Monoclinic WMoSb2As2 from first principles

This crystal was derived from WMoP2As2 (Cm; itself made from WP2 by substitution) by replacing P by Sb.

The geometry is from r2SCAN (VASP, 450 eV cutoff) under symmetry constraints. Values from PBEsol (VASP) and the machine-learned potential SevenNet-l3i5 follow a separate relaxation.

Computing times, on virtual CPUs of a shared Intel Xeon server
Method | k-points | One run
r2SCAN (VASP) | 13×13×8 | 5 min on 8 CPUs
PBEsol (VASP) | 13×13×8 | 4.8 min on 2 CPUs
revTPSS (VASP) | 13×13×8 | 8.5 min on 4 CPUs
SevenNet-l3i5 | n/a | under 1 s on 1 CPU
One run is the wall time to compute the 6-atom cell from scratch, at fixed geometry with those k-points, plus any analysis of its bands, orbitals and charges, which differs between methods.

The crystal is monoclinic (Cm). Its primitive cell in extended XYZ format, in Å:
6
Lattice="-0.0015 -6.185 -1.6868 -0.0015 -6.185 1.6868 -5.6122 -0.004 0" pbc="T T T"
Sb -2.106 -11.556 0
Sb -4.916 -0.826 0
As -1.228 -2.571 0
As -4.019 -9.79 0
Mo -5.552 -4.875 0
W -2.762 -7.507 0

At 0 K, SevenNet-l3i5 finds no imaginary vibration in a supercell of 48 atoms. In r2SCAN it is unstable against its elements.

Formation energy (eV/atom): r2SCAN gives 0.108, PBEsol gives 0.073, SevenNet-l3i5 gives 0.025
Volume per atom (Å³): r2SCAN gives 19.52, PBEsol gives 19.08, SevenNet-l3i5 gives 20.00
Bulk modulus (GPa): SevenNet-l3i5 gives 108

It has no band gap in r2SCAN.